Computed properties of Cd3Al2O6 (R3m)

Cd3Al2O6 was modelled from Cd3Ga2O6 (R3m; itself made from Zn3In2O6 by substitution) by replacing Ga by Al.

How was it computed?
Structure relaxed by PBEsol in the program Quantum ESPRESSO. Relaxed separately: the machine-learned potential SevenNet-0.

Computing times, on virtual CPUs of a shared server
Method | k-points | One run
PBEsol (Quantum ESPRESSO) | 10×10×10 | 4.5 min on 8 CPUs
SevenNet-0 | n/a | under 1 s on 1 CPU
One run is the wall time to compute the 11-atom cell from scratch, at fixed geometry with those k-points, plus any analysis of its bands, orbitals and charges, which differs between methods.

The density of states is a broadened average over interpolated bands, and can be 20% or more from the value at the Fermi level itself. The orbitals' densities at the program's own Fermi level add up to more than the PBEsol density of states. Two such values in three are over 10% too low, and some by half.

Where are the atoms?
data_Cd3Al2O6
_symmetry_space_group_name_H-M 'R3m'
_symmetry_Int_Tables_number 160
_cell_length_a 3.218
_cell_length_b 3.218
_cell_length_c 45.655
_cell_angle_alpha 90
_cell_angle_beta 90
_cell_angle_gamma 120
loop_
_atom_site_label
_atom_site_fract_x
_atom_site_fract_y
_atom_site_fract_z
O1 0 0 0.0932
O2 0 0 0.9127
O3 0 0 0.801
O4 0 0 0.1759
O5 0 0 0.689
O6 0 0 0.3172
Al1 0 0 0.0035
Al2 0 0 0.1349
Cd1 0 0 0.7374
Cd2 0 0 0.2696
Cd3 0 0 0.8657

What does the calculation predict?
Method | Formation energy (eV/atom) | Volume per atom (Å³) | Bulk modulus (GPa) | Density of states within 0.4 eV of E_F (states/eV per atom)
PBEsol | −1.768 | 12.41 | n/a | 0.05
SevenNet-0 | −1.742 | 12.97 | 124 | n/a

It has no band gap in PBEsol.

What is known of its stability?
At 0 K, SevenNet-0 finds no imaginary vibration in a supercell of 44 atoms.